Relaxed structures: NaC9H7O7

A uniaxial stress strained NaC9H7O7 along [001]. Positive strain is tensile. The atoms and the rest of the lattice relaxed, so that the only stress is the imposed one.

NaC9H7O7 (P-1), relaxed in PBEsol (our DFT code) (doubtful: two programs disagree under PBEsol):
{"group": "P-1", "cell": {"a": 7.117, "b": 7.173, "c": 10.605, "alpha": 88.04, "beta": 82.05, "gamma": 65.3}, "sites": [["C", "2i", 0.0354, 0.3309, 0.8364], ["C", "2i", 0.1443, 0.3045, 0.6016], ["C", "2i", 0.1952, 0.3086, 0.7236], ["C", "2i", 0.2933, 0.2752, 0.4959], ["C", "2i", 0.3514, 0.7824, 0.6053], ["C", "2i", 0.3979, 0.2806, 0.7397], ["C", "2i", 0.4472, 0.303, 0.8697], ["C", "2i", 0.4532, 0.7522, 0.3669], ["C", "2i", 0.4946, 0.2476, 0.511], ["H", "2i", 0.0121, 0.6771, 0.4115], ["H", "2i", 0.0637, 0.8355, 0.6673], ["H", "2i", 0.1021, 0.2636, 0.1903], ["H", "2i", 0.2003, 0.0166, 0.1745], ["H", "2i", 0.2277, 0.4728, 0.0651], ["H", "2i", 0.2563, 0.2721, 0.3994], ["H", "2i", 0.2955, 0.7735, 0.3551], ["Na", "2i", 0.2155, 0.8163, 0.9152], ["O", "2i", 0.0555, 0.1911, 0.9113], ["O", "2i", 0.0708, 0.1423, 0.2076], ["O", "2i", 0.1304, 0.4925, 0.156], ["O", "2i", 0.1642, 0.8117, 0.5818], ["O", "2i", 0.3051, 0.4532, 0.9365], ["O", "2i", 0.3823, 0.8166, 0.0961], ["O", "2i", 0.3991, 0.78, 0.7127]]}

NaC9H7O7 (P-1), relaxed in r2SCAN+D3(BJ) (our DFT code):
{"group": "P-1", "cell": {"a": 6.921, "b": 6.937, "c": 10.522, "alpha": 87.91, "beta": 83.18, "gamma": 67.55}, "sites": [["C", "2i", 0.0267, 0.3284, 0.8357], ["C", "2i", 0.1304, 0.306, 0.6002], ["C", "2i", 0.1848, 0.3112, 0.7227], ["C", "2i", 0.2798, 0.2757, 0.4949], ["C", "2i", 0.3592, 0.7843, 0.6036], ["C", "2i", 0.3908, 0.2854, 0.7403], ["C", "2i", 0.4441, 0.3089, 0.8716], ["C", "2i", 0.4602, 0.7468, 0.3655], ["C", "2i", 0.4847, 0.2499, 0.5115], ["H", "2i", 0.0273, 0.6778, 0.4136], ["H", "2i", 0.0692, 0.8392, 0.6589], ["H", "2i", 0.1125, 0.2567, 0.1936], ["H", "2i", 0.2003, 0.0133, 0.1761], ["H", "2i", 0.2363, 0.4841, 0.0744], ["H", "2i", 0.2405, 0.2698, 0.399], ["H", "2i", 0.3014, 0.7663, 0.3522], ["Na", "2i", 0.2156, 0.8215, 0.9133], ["O", "2i", 0.0541, 0.1918, 0.9162], ["O", "2i", 0.0759, 0.1355, 0.2108], ["O", "2i", 0.1458, 0.502, 0.1629], ["O", "2i", 0.1689, 0.8111, 0.5772], ["O", "2i", 0.3072, 0.46, 0.9367], ["O", "2i", 0.3859, 0.8133, 0.0933], ["O", "2i", 0.4046, 0.7885, 0.712]]}

NaC9H7O7 (P-1), -0.5% uniaxial strain along [001], relaxed in r2SCAN (our DFT code) (doubtful: two programs disagree under PBEsol):
{"group": "P-1", "cell": {"a": 7.083, "b": 7.084, "c": 10.509, "alpha": 82.89, "beta": 87.87, "gamma": 66.33}, "sites": [["C", "2i", 0.2181, 0.643, 0.3955], ["C", "2i", 0.2498, 0.4887, 0.5108], ["C", "2i", 0.2519, 0.5407, 0.6343], ["C", "2i", 0.2753, 0.2881, 0.4937], ["C", "2i", 0.2833, 0.3931, 0.7403], ["C", "2i", 0.3033, 0.1405, 0.5991], ["C", "2i", 0.3081, 0.1918, 0.7222], ["C", "2i", 0.3085, 0.4435, 0.8716], ["C", "2i", 0.3262, 0.0339, 0.8346], ["H", "2i", 0.0146, 0.1977, 0.1751], ["H", "2i", 0.1624, 0.9284, 0.3404], ["H", "2i", 0.2333, 0.6959, 0.648], ["H", "2i", 0.2559, 0.1059, 0.1909], ["H", "2i", 0.2718, 0.2505, 0.3973], ["H", "2i", 0.3193, 0.9861, 0.585], ["H", "2i", 0.4836, 0.2268, 0.0751], ["Na", "2i", 0.1827, 0.7853, 0.0841], ["O", "2i", 0.1362, 0.0727, 0.2081], ["O", "2i", 0.1881, 0.8304, 0.4223], ["O", "2i", 0.1889, 0.0571, 0.9128], ["O", "2i", 0.1909, 0.6137, 0.906], ["O", "2i", 0.2188, 0.599, 0.2866], ["O", "2i", 0.4571, 0.3039, 0.9371], ["O", "2i", 0.4985, 0.8654, 0.8375]]}

NaC9H7O7 (P-1), -0.5% uniaxial strain along [001], relaxed in PBEsol (our DFT code) (doubtful: two programs disagree under PBEsol):
{"group": "P-1", "cell": {"a": 7.148, "b": 7.185, "c": 10.551, "alpha": 88.21, "beta": 82.31, "gamma": 65.04}, "sites": [["C", "2i", 0.0364, 0.3298, 0.8351], ["C", "2i", 0.1465, 0.3028, 0.5995], ["C", "2i", 0.1962, 0.3072, 0.7225], ["C", "2i", 0.295, 0.2746, 0.4939], ["C", "2i", 0.3511, 0.7813, 0.606], ["C", "2i", 0.3977, 0.2799, 0.7395], ["C", "2i", 0.4465, 0.3023, 0.8704], ["C", "2i", 0.4536, 0.752, 0.3669], ["C", "2i", 0.4952, 0.2478, 0.51], ["H", "2i", 0.0089, 0.6798, 0.4145], ["H", "2i", 0.0639, 0.8354, 0.667], ["H", "2i", 0.1012, 0.2644, 0.1908], ["H", "2i", 0.2004, 0.0172, 0.1744], ["H", "2i", 0.2266, 0.4725, 0.0669], ["H", "2i", 0.2588, 0.2718, 0.3967], ["H", "2i", 0.297, 0.7723, 0.3542], ["Na", "2i", 0.2142, 0.815, 0.9161], ["O", "2i", 0.0559, 0.1901, 0.91], ["O", "2i", 0.0708, 0.1428, 0.2078], ["O", "2i", 0.129, 0.493, 0.1578], ["O", "2i", 0.1644, 0.8118, 0.5816], ["O", "2i", 0.3039, 0.4521, 0.9376], ["O", "2i", 0.3826, 0.8168, 0.0955], ["O", "2i", 0.3985, 0.777, 0.7143]]}

NaC9H7O7 (P-1), -0.5% uniaxial strain along [001], relaxed in r2SCAN+D3(BJ) (our DFT code):
{"group": "P-1", "cell": {"a": 6.938, "b": 6.949, "c": 10.476, "alpha": 83.33, "beta": 88.04, "gamma": 67.42}, "sites": [["C", "2i", 0.2168, 0.6411, 0.3956], ["C", "2i", 0.2503, 0.4854, 0.5106], ["C", "2i", 0.2529, 0.5396, 0.6344], ["C", "2i", 0.276, 0.2815, 0.4931], ["C", "2i", 0.2848, 0.3908, 0.7402], ["C", "2i", 0.3055, 0.1324, 0.5984], ["C", "2i", 0.3083, 0.4436, 0.8722], ["C", "2i", 0.3104, 0.1859, 0.7218], ["C", "2i", 0.3278, 0.0278, 0.8346], ["H", "2i", 0.0132, 0.2004, 0.176], ["H", "2i", 0.161, 0.9307, 0.3412], ["H", "2i", 0.2336, 0.6976, 0.6483], ["H", "2i", 0.257, 0.1118, 0.194], ["H", "2i", 0.2709, 0.2426, 0.3966], ["H", "2i", 0.3216, 0.9754, 0.5841], ["H", "2i", 0.4836, 0.2352, 0.0761], ["Na", "2i", 0.1795, 0.7859, 0.0859], ["O", "2i", 0.1354, 0.076, 0.2107], ["O", "2i", 0.1872, 0.614, 0.907], ["O", "2i", 0.1883, 0.8309, 0.4228], ["O", "2i", 0.1912, 0.0544, 0.9153], ["O", "2i", 0.2143, 0.596, 0.2864], ["O", "2i", 0.4585, 0.3062, 0.938], ["O", "2i", 0.4977, 0.8558, 0.8354]]}

NaC9H7O7 (P-1), -1% uniaxial strain along [001], relaxed in r2SCAN (our DFT code) (doubtful: two programs disagree under PBEsol):
{"group": "P-1", "cell": {"a": 7.092, "b": 7.114, "c": 10.456, "alpha": 83.06, "beta": 87.89, "gamma": 66.13}, "sites": [["C", "2i", 0.2187, 0.643, 0.3946], ["C", "2i", 0.25, 0.4889, 0.5098], ["C", "2i", 0.2521, 0.54, 0.6342], ["C", "2i", 0.275, 0.2894, 0.4918], ["C", "2i", 0.2831, 0.3926, 0.7402], ["C", "2i", 0.3025, 0.142, 0.5972], ["C", "2i", 0.3074, 0.1924, 0.7212], ["C", "2i", 0.3083, 0.4426, 0.8723], ["C", "2i", 0.3258, 0.0344, 0.8335], ["H", "2i", 0.0143, 0.1981, 0.1751], ["H", "2i", 0.1621, 0.9278, 0.3406], ["H", "2i", 0.234, 0.6943, 0.6486], ["H", "2i", 0.2557, 0.1054, 0.1913], ["H", "2i", 0.2716, 0.2524, 0.3948], ["H", "2i", 0.3181, 0.9885, 0.5824], ["H", "2i", 0.483, 0.2259, 0.0767], ["Na", "2i", 0.1835, 0.7868, 0.0832], ["O", "2i", 0.1358, 0.073, 0.2082], ["O", "2i", 0.1879, 0.8296, 0.4225], ["O", "2i", 0.1885, 0.057, 0.9119], ["O", "2i", 0.1912, 0.6131, 0.9065], ["O", "2i", 0.2202, 0.5997, 0.2849], ["O", "2i", 0.456, 0.3026, 0.9383], ["O", "2i", 0.4985, 0.8665, 0.8358]]}

NaC9H7O7 (P-1), -1% uniaxial strain along [001], relaxed in PBEsol (our DFT code) (doubtful: two programs disagree under PBEsol):
{"group": "P-1", "cell": {"a": 7.175, "b": 7.193, "c": 10.498, "alpha": 88.23, "beta": 82.5, "gamma": 64.88}, "sites": [["C", "2i", 0.0368, 0.3296, 0.8339], ["C", "2i", 0.1479, 0.3021, 0.5976], ["C", "2i", 0.1968, 0.3067, 0.7214], ["C", "2i", 0.2961, 0.2743, 0.492], ["C", "2i", 0.3512, 0.7807, 0.6069], ["C", "2i", 0.3972, 0.2798, 0.7394], ["C", "2i", 0.4457, 0.3018, 0.871], ["C", "2i", 0.4543, 0.7519, 0.3671], ["C", "2i", 0.4952, 0.2479, 0.5091], ["H", "2i", 0.0066, 0.6809, 0.4171], ["H", "2i", 0.0645, 0.8357, 0.6667], ["H", "2i", 0.1005, 0.2642, 0.1914], ["H", "2i", 0.2005, 0.0169, 0.1745], ["H", "2i", 0.2256, 0.4719, 0.0684], ["H", "2i", 0.2605, 0.2716, 0.3941], ["H", "2i", 0.2985, 0.7719, 0.3536], ["Na", "2i", 0.2129, 0.8142, 0.917], ["O", "2i", 0.0555, 0.19, 0.909], ["O", "2i", 0.071, 0.1424, 0.2079], ["O", "2i", 0.1279, 0.4927, 0.1594], ["O", "2i", 0.1652, 0.8121, 0.5814], ["O", "2i", 0.303, 0.451, 0.9387], ["O", "2i", 0.3832, 0.8169, 0.0949], ["O", "2i", 0.398, 0.7756, 0.716]]}

NaC9H7O7 (P-1), -1% uniaxial strain along [001], relaxed in r2SCAN+D3(BJ) (our DFT code):
{"group": "P-1", "cell": {"a": 6.945, "b": 6.98, "c": 10.424, "alpha": 83.49, "beta": 88.02, "gamma": 67.22}, "sites": [["C", "2i", 0.2173, 0.6412, 0.3946], ["C", "2i", 0.2504, 0.4857, 0.5097], ["C", "2i", 0.2533, 0.5389, 0.6342], ["C", "2i", 0.2756, 0.2829, 0.4913], ["C", "2i", 0.2847, 0.3904, 0.7401], ["C", "2i", 0.3046, 0.1341, 0.5966], ["C", "2i", 0.3082, 0.4427, 0.8728], ["C", "2i", 0.3098, 0.1867, 0.7208], ["C", "2i", 0.3275, 0.0285, 0.8335], ["H", "2i", 0.0126, 0.2005, 0.1759], ["H", "2i", 0.1605, 0.9301, 0.3413], ["H", "2i", 0.2347, 0.696, 0.6488], ["H", "2i", 0.2565, 0.1113, 0.1942], ["H", "2i", 0.2706, 0.2447, 0.3941], ["H", "2i", 0.3201, 0.9781, 0.5817], ["H", "2i", 0.483, 0.2341, 0.0778], ["Na", "2i", 0.1802, 0.7876, 0.085], ["O", "2i", 0.1348, 0.0763, 0.2108], ["O", "2i", 0.1878, 0.6138, 0.9074], ["O", "2i", 0.1881, 0.8301, 0.4229], ["O", "2i", 0.1908, 0.0545, 0.9145], ["O", "2i", 0.2155, 0.5968, 0.2847], ["O", "2i", 0.4574, 0.3048, 0.9392], ["O", "2i", 0.4979, 0.8571, 0.8337]]}

NaC9H7O7 (P-1), -1.5% uniaxial strain along [001], relaxed in r2SCAN (our DFT code) (doubtful: two programs disagree under PBEsol):
{"group": "P-1", "cell": {"a": 7.094, "b": 7.145, "c": 10.404, "alpha": 83.2, "beta": 87.76, "gamma": 65.94}, "sites": [["C", "2i", 0.219, 0.6425, 0.3937], ["C", "2i", 0.2503, 0.4885, 0.5088], ["C", "2i", 0.2528, 0.5389, 0.6339], ["C", "2i", 0.275, 0.2902, 0.49], ["C", "2i", 0.2835, 0.3919, 0.7399], ["C", "2i", 0.3022, 0.1432, 0.5955], ["C", "2i", 0.3076, 0.1928, 0.7203], ["C", "2i", 0.3087, 0.4417, 0.8726], ["C", "2i", 0.3261, 0.035, 0.8326], ["H", "2i", 0.0126, 0.1981, 0.1755], ["H", "2i", 0.1612, 0.9268, 0.3409], ["H", "2i", 0.2351, 0.6924, 0.6489], ["H", "2i", 0.2541, 0.1053, 0.1918], ["H", "2i", 0.2714, 0.2537, 0.3924], ["H", "2i", 0.3174, 0.9905, 0.5802], ["H", "2i", 0.4822, 0.2249, 0.0784], ["Na", "2i", 0.1838, 0.7885, 0.0823], ["O", "2i", 0.1342, 0.0733, 0.2085], ["O", "2i", 0.1877, 0.8283, 0.4225], ["O", "2i", 0.1885, 0.0571, 0.9114], ["O", "2i", 0.1927, 0.6132, 0.9065], ["O", "2i", 0.2207, 0.6, 0.2832], ["O", "2i", 0.455, 0.3012, 0.9393], ["O", "2i", 0.4993, 0.8676, 0.8342]]}

NaC9H7O7 (P-1), -1.5% uniaxial strain along [001], relaxed in PBEsol (our DFT code) (doubtful: two programs disagree under PBEsol):
{"group": "P-1", "cell": {"a": 7.205, "b": 7.206, "c": 10.445, "alpha": 82.67, "beta": 88.17, "gamma": 64.57}, "sites": [["C", "2i", 0.2199, 0.6487, 0.3921], ["C", "2i", 0.248, 0.4954, 0.508], ["C", "2i", 0.2483, 0.5449, 0.6327], ["C", "2i", 0.2738, 0.2973, 0.4901], ["C", "2i", 0.2796, 0.3966, 0.7391], ["C", "2i", 0.3012, 0.1493, 0.5957], ["C", "2i", 0.3016, 0.4449, 0.8715], ["C", "2i", 0.3061, 0.1972, 0.7204], ["C", "2i", 0.3295, 0.0372, 0.8328], ["H", "2i", 0.016, 0.2012, 0.1744], ["H", "2i", 0.1634, 0.9353, 0.3332], ["H", "2i", 0.2288, 0.6998, 0.6469], ["H", "2i", 0.2634, 0.1, 0.1917], ["H", "2i", 0.2709, 0.2624, 0.3915], ["H", "2i", 0.3175, 0.9957, 0.5803], ["H", "2i", 0.4708, 0.2248, 0.0697], ["Na", "2i", 0.1869, 0.7885, 0.082], ["O", "2i", 0.1413, 0.0715, 0.208], ["O", "2i", 0.1833, 0.6164, 0.9057], ["O", "2i", 0.1872, 0.8343, 0.4185], ["O", "2i", 0.1895, 0.0553, 0.9079], ["O", "2i", 0.2264, 0.6022, 0.2822], ["O", "2i", 0.45, 0.3016, 0.9397], ["O", "2i", 0.4919, 0.1269, 0.1608]]}

NaC9H7O7 (P-1), -1.5% uniaxial strain along [001], relaxed in r2SCAN+D3(BJ) (our DFT code):
{"group": "P-1", "cell": {"a": 6.955, "b": 7.012, "c": 10.371, "alpha": 83.63, "beta": 87.92, "gamma": 66.99}, "sites": [["C", "2i", 0.2176, 0.6411, 0.3937], ["C", "2i", 0.2505, 0.4858, 0.5087], ["C", "2i", 0.2539, 0.5381, 0.634], ["C", "2i", 0.2751, 0.2843, 0.4895], ["C", "2i", 0.285, 0.3899, 0.7399], ["C", "2i", 0.3037, 0.1358, 0.5949], ["C", "2i", 0.3081, 0.4421, 0.8733], ["C", "2i", 0.3096, 0.1874, 0.7199], ["C", "2i", 0.3274, 0.0292, 0.8325], ["H", "2i", 0.0115, 0.2007, 0.176], ["H", "2i", 0.1598, 0.9295, 0.3415], ["H", "2i", 0.2358, 0.6942, 0.6492], ["H", "2i", 0.2554, 0.1109, 0.1944], ["H", "2i", 0.2699, 0.2467, 0.3917], ["H", "2i", 0.3188, 0.9807, 0.5795], ["H", "2i", 0.4824, 0.233, 0.0795], ["Na", "2i", 0.1809, 0.7892, 0.0842], ["O", "2i", 0.1336, 0.0766, 0.2108], ["O", "2i", 0.1879, 0.8292, 0.4229], ["O", "2i", 0.1886, 0.6137, 0.9077], ["O", "2i", 0.1905, 0.0545, 0.9138], ["O", "2i", 0.2161, 0.5974, 0.2831], ["O", "2i", 0.4562, 0.3037, 0.9402], ["O", "2i", 0.4984, 0.8584, 0.832]]}

NaC9H7O7 (P-1), -1.5% uniaxial strain along [001], other dimensions held, relaxed in r2SCAN (our DFT code) (doubtful: two programs disagree under PBEsol):
{"group": "P-1", "cell": {"a": 7.061, "b": 7.076, "c": 10.403, "alpha": 87.75, "beta": 82.8, "gamma": 66.43}, "sites": [["C", "2i", 0.0309, 0.3266, 0.8331], ["C", "2i", 0.1403, 0.3034, 0.5959], ["C", "2i", 0.1903, 0.3086, 0.7204], ["C", "2i", 0.2897, 0.2747, 0.4902], ["C", "2i", 0.3538, 0.7835, 0.6067], ["C", "2i", 0.3916, 0.2837, 0.7398], ["C", "2i", 0.441, 0.309, 0.8726], ["C", "2i", 0.4591, 0.748, 0.3665], ["C", "2i", 0.4902, 0.2493, 0.5087], ["H", "2i", 0.0142, 0.6806, 0.4189], ["H", "2i", 0.0668, 0.8396, 0.6611], ["H", "2i", 0.111, 0.2559, 0.1904], ["H", "2i", 0.2036, 0.0143, 0.1732], ["H", "2i", 0.2311, 0.4837, 0.0764], ["H", "2i", 0.2536, 0.2704, 0.3926], ["H", "2i", 0.3037, 0.7666, 0.352], ["Na", "2i", 0.2106, 0.8187, 0.9173], ["O", "2i", 0.0549, 0.1897, 0.9129], ["O", "2i", 0.0782, 0.1356, 0.207], ["O", "2i", 0.1388, 0.5028, 0.1655], ["O", "2i", 0.1666, 0.813, 0.5788], ["O", "2i", 0.3018, 0.4587, 0.9381], ["O", "2i", 0.3895, 0.8097, 0.0918], ["O", "2i", 0.3966, 0.7841, 0.7169]]}

NaC9H7O7 (P-1), -1.5% uniaxial strain along [001], other dimensions held, relaxed in PBEsol (VASP) (doubtful: two programs disagree under PBEsol):
{"group": "P-1", "cell": {"a": 7.069, "b": 7.117, "c": 10.428, "alpha": 88.33, "beta": 82.39, "gamma": 65.7}, "sites": [["C", "2i", 0.0309, 0.3303, 0.8327], ["C", "2i", 0.1432, 0.3038, 0.5948], ["C", "2i", 0.1925, 0.308, 0.7197], ["C", "2i", 0.2947, 0.2746, 0.4889], ["C", "2i", 0.3475, 0.7824, 0.6094], ["C", "2i", 0.3956, 0.2797, 0.7384], ["C", "2i", 0.4438, 0.3012, 0.8709], ["C", "2i", 0.4528, 0.7528, 0.3683], ["C", "2i", 0.4963, 0.2472, 0.5068], ["H", "2i", 0.0134, 0.6787, 0.4204], ["H", "2i", 0.055, 0.8367, 0.6704], ["H", "2i", 0.1095, 0.2679, 0.1918], ["H", "2i", 0.2086, 0.0174, 0.1728], ["H", "2i", 0.2346, 0.4715, 0.0659], ["H", "2i", 0.2598, 0.2718, 0.39], ["H", "2i", 0.2947, 0.7739, 0.3547], ["Na", "2i", 0.208, 0.818, 0.918], ["O", "2i", 0.0521, 0.1898, 0.9098], ["O", "2i", 0.0792, 0.1439, 0.2077], ["O", "2i", 0.1371, 0.494, 0.1611], ["O", "2i", 0.1594, 0.8125, 0.5838], ["O", "2i", 0.3014, 0.4532, 0.9388], ["O", "2i", 0.3857, 0.82, 0.0932], ["O", "2i", 0.3951, 0.7791, 0.7196]]}

NaC9H7O7 (P-1), -1.5% uniaxial strain along [001], other dimensions held, relaxed in r2SCAN+D3(BJ) (our DFT code):
{"group": "P-1", "cell": {"a": 6.902, "b": 6.928, "c": 10.37, "alpha": 88.09, "beta": 83.26, "gamma": 67.78}, "sites": [["C", "2i", 0.024, 0.3279, 0.833], ["C", "2i", 0.1315, 0.3059, 0.5952], ["C", "2i", 0.184, 0.311, 0.72], ["C", "2i", 0.283, 0.2754, 0.4895], ["C", "2i", 0.3548, 0.7855, 0.607], ["C", "2i", 0.3896, 0.2849, 0.7397], ["C", "2i", 0.4411, 0.3084, 0.8732], ["C", "2i", 0.4593, 0.7476, 0.3664], ["C", "2i", 0.4875, 0.2493, 0.5084], ["H", "2i", 0.0261, 0.6778, 0.4198], ["H", "2i", 0.0631, 0.841, 0.6614], ["H", "2i", 0.1185, 0.2581, 0.1926], ["H", "2i", 0.2077, 0.0143, 0.1734], ["H", "2i", 0.2402, 0.4853, 0.0764], ["H", "2i", 0.2456, 0.27, 0.3917], ["H", "2i", 0.3006, 0.7672, 0.3518], ["Na", "2i", 0.2098, 0.8228, 0.9154], ["O", "2i", 0.0517, 0.1921, 0.915], ["O", "2i", 0.0826, 0.1359, 0.2086], ["O", "2i", 0.1498, 0.5046, 0.1671], ["O", "2i", 0.1646, 0.8136, 0.5791], ["O", "2i", 0.3049, 0.461, 0.9385], ["O", "2i", 0.3905, 0.8149, 0.0901], ["O", "2i", 0.3997, 0.789, 0.7173]]}
